Relaxed structures: Ga5Al2As7

One point defect at a time was put into Ga5Al2As7: Al vacancy; As vacancy (site 1 of 4). The perfect cell has 28 atoms. Its lattice was held, and the atoms relaxed.

Ga5Al2As7 (I-4m2), relaxed in PBEsol:
{"group": "I-4m2", "cell": {"a": 4.008, "c": 39.591}, "sites": [["Al", "4e", 0, 0, 0.3572], ["As", "2d", 0, 0.5, 0.75], ["As", "4f", 0, 0.5, 0.0356], ["As", "4f", 0, 0.5, 0.1786], ["As", "4f", 0, 0.5, 0.6071], ["Ga", "2b", 0, 0, 0.5], ["Ga", "4e", 0, 0, 0.0713], ["Ga", "4e", 0, 0, 0.2144]]}

A neutral Al vacancy in Ga5Al2As7 (I-4m2), 28-atom cell, relaxed in PBEsol:
27
Lattice="-4.0081 4.0081 0 -4.0081 -4.0081 0 2.0041 2.0041 19.7956" pbc="T T T"
Ga -2.004 -2.004 0.073
Ga -2.004 2.004 0.107
As -3.988 -2.004 1.519
As -4.028 2.004 1.519
Ga -4.008 0 2.992
Ga 0 0 2.992
As -6.012 -0.119 4.416
As -2.004 0.119 4.416
Al -2.004 -2.004 5.666
As -4.141 -2.004 6.89
As -3.875 2.004 6.89
Ga -4.008 0 8.317
Ga 0 0 8.317
As -6.012 0.021 9.788
As -2.004 -0.021 9.788
Ga -2.004 -2.004 11.236
Ga -2.004 2.004 11.2
As -4 2.004 12.668
As -0.008 2.005 12.668
Al -4.008 0 14.111
Al 0 0 14.109
As -2.003 -0.002 15.558
As -2.005 4.01 15.558
Ga -2.004 -2.004 17.004
Ga -2.004 2.004 17.001
As -4.008 1.997 18.441
As -0.001 2.012 18.441

A neutral As vacancy (site 1 of 4) in Ga5Al2As7 (I-4m2), 28-atom cell, relaxed in PBEsol:
27
Lattice="-4.0081 4.0081 0 -4.0081 -4.0081 0 2.0041 2.0041 19.7956" pbc="T T T"
Ga -5.918 1.68 0.253
Ga -2.136 1.678 0.258
As -4.026 -1.845 1.434
Ga -4.029 0.624 2.031
Ga -0.014 0.626 3.267
As -5.812 0.179 4.047
As -2.231 0.177 4.047
Al -2.019 -1.843 5.53
Al -2.014 2.163 5.529
As -4.021 -1.933 6.984
As -4.021 2.123 6.981
Ga -4.023 0.072 8.413
Ga -0.012 0.075 8.454
As -6.017 0.01 9.878
As -2.027 0.014 9.873
Ga -2.019 -2.01 11.319
Ga -2.019 1.991 11.327
As -4.028 1.929 12.769
As -0.009 1.925 12.769
Al -4.04 -0.098 14.219
Al -4.007 3.91 14.223
As -2.02 -0.148 15.645
As -2.019 3.819 15.693
Ga -6.028 1.853 17.075
Ga -2.021 1.776 17.171
As -4.079 1.706 18.579
As 0.037 1.709 18.578
